Relaxed structures: GaB4P5

Biaxial strain was applied to GaB4P5 in the (0001) plane. Positive strain is tensile. Indices refer to the conventional cell of the ordered crystal (R3m). The atoms and the rest of the lattice relaxed, so that the only stress is the imposed one.

GaB4P5 (R3m), relaxed in PBEsol (VASP):
{"group": "R3m", "cell": {"a": 3.294, "c": 41.436}, "sites": [["B", "3a", 0, 0, 0.2019], ["B", "3a", 0, 0, 0.5978], ["B", "3a", 0, 0, 0.806], ["B", "3a", 0, 0, 0.9937], ["Ga", "3a", 0, 0, 0.3982], ["P", "3a", 0, 0, 0.1546], ["P", "3a", 0, 0, 0.3421], ["P", "3a", 0, 0, 0.5505], ["P", "3a", 0, 0, 0.7589], ["P", "3a", 0, 0, 0.9463]]}

GaB4P5 (R3m), -0.5% biaxial strain in the (0001) plane, relaxed in r2SCAN (VASP):
{"group": "R3m", "cell": {"a": 3.302, "c": 41.451}, "sites": [["B", "3a", 0, 0, 0.006], ["B", "3a", 0, 0, 0.1943], ["B", "3a", 0, 0, 0.4022], ["B", "3a", 0, 0, 0.7983], ["Ga", "3a", 0, 0, 0.6013], ["P", "3a", 0, 0, 0.0535], ["P", "3a", 0, 0, 0.2415], ["P", "3a", 0, 0, 0.4496], ["P", "3a", 0, 0, 0.6575], ["P", "3a", 0, 0, 0.8457]]}

GaB4P5 (R3m), -0.5% biaxial strain in the (0001) plane, relaxed in PBEsol (VASP):
{"group": "R3m", "cell": {"a": 3.278, "c": 41.519}, "sites": [["B", "3a", 0, 0, 0.2019], ["B", "3a", 0, 0, 0.5978], ["B", "3a", 0, 0, 0.8061], ["B", "3a", 0, 0, 0.9936], ["Ga", "3a", 0, 0, 0.398], ["P", "3a", 0, 0, 0.1546], ["P", "3a", 0, 0, 0.3421], ["P", "3a", 0, 0, 0.5505], ["P", "3a", 0, 0, 0.7591], ["P", "3a", 0, 0, 0.9463]]}

GaB4P5 (R3m), -1% biaxial strain in the (0001) plane, relaxed in r2SCAN (VASP):
{"group": "R3m", "cell": {"a": 3.286, "c": 41.528}, "sites": [["B", "3a", 0, 0, 0.0061], ["B", "3a", 0, 0, 0.1942], ["B", "3a", 0, 0, 0.4022], ["B", "3a", 0, 0, 0.7983], ["Ga", "3a", 0, 0, 0.6015], ["P", "3a", 0, 0, 0.0535], ["P", "3a", 0, 0, 0.2414], ["P", "3a", 0, 0, 0.4495], ["P", "3a", 0, 0, 0.6575], ["P", "3a", 0, 0, 0.8456]]}

GaB4P5 (R3m), -1% biaxial strain in the (0001) plane, relaxed in PBEsol (VASP):
{"group": "R3m", "cell": {"a": 3.261, "c": 41.588}, "sites": [["B", "3a", 0, 0, 0.0064], ["B", "3a", 0, 0, 0.1939], ["B", "3a", 0, 0, 0.4023], ["B", "3a", 0, 0, 0.7981], ["Ga", "3a", 0, 0, 0.6021], ["P", "3a", 0, 0, 0.0537], ["P", "3a", 0, 0, 0.2408], ["P", "3a", 0, 0, 0.4495], ["P", "3a", 0, 0, 0.6579], ["P", "3a", 0, 0, 0.8453]]}

GaB4P5 (R3m), -1.5% biaxial strain in the (0001) plane, relaxed in r2SCAN (VASP):
{"group": "R3m", "cell": {"a": 3.269, "c": 41.618}, "sites": [["B", "3a", 0, 0, 0.2018], ["B", "3a", 0, 0, 0.5977], ["B", "3a", 0, 0, 0.8058], ["B", "3a", 0, 0, 0.9937], ["Ga", "3a", 0, 0, 0.3983], ["P", "3a", 0, 0, 0.1545], ["P", "3a", 0, 0, 0.3424], ["P", "3a", 0, 0, 0.5505], ["P", "3a", 0, 0, 0.7588], ["P", "3a", 0, 0, 0.9464]]}

GaB4P5 (R3m), -1.5% biaxial strain in the (0001) plane, relaxed in PBEsol (VASP):
{"group": "R3m", "cell": {"a": 3.245, "c": 41.66}, "sites": [["B", "3a", 0, 0, 0.0065], ["B", "3a", 0, 0, 0.1939], ["B", "3a", 0, 0, 0.4023], ["B", "3a", 0, 0, 0.7981], ["Ga", "3a", 0, 0, 0.6022], ["P", "3a", 0, 0, 0.0537], ["P", "3a", 0, 0, 0.2407], ["P", "3a", 0, 0, 0.4494], ["P", "3a", 0, 0, 0.6579], ["P", "3a", 0, 0, 0.8452]]}

GaB4P5 (R3m), -1.5% biaxial strain in the (0001) plane, other dimensions held, relaxed in r2SCAN (VASP):
{"group": "R3m", "cell": {"a": 3.269, "c": 41.394}, "sites": [["B", "3a", 0, 0, 0.2018], ["B", "3a", 0, 0, 0.5978], ["B", "3a", 0, 0, 0.8058], ["B", "3a", 0, 0, 0.9938], ["Ga", "3a", 0, 0, 0.3983], ["P", "3a", 0, 0, 0.1545], ["P", "3a", 0, 0, 0.3424], ["P", "3a", 0, 0, 0.5505], ["P", "3a", 0, 0, 0.7587], ["P", "3a", 0, 0, 0.9464]]}

GaB4P5 (R3m), -1.5% biaxial strain in the (0001) plane, other dimensions held, relaxed in PBEsol (VASP):
{"group": "R3m", "cell": {"a": 3.245, "c": 41.436}, "sites": [["B", "3a", 0, 0, 0.0064], ["B", "3a", 0, 0, 0.1939], ["B", "3a", 0, 0, 0.4023], ["B", "3a", 0, 0, 0.7981], ["Ga", "3a", 0, 0, 0.6022], ["P", "3a", 0, 0, 0.0537], ["P", "3a", 0, 0, 0.2408], ["P", "3a", 0, 0, 0.4494], ["P", "3a", 0, 0, 0.6579], ["P", "3a", 0, 0, 0.8453]]}
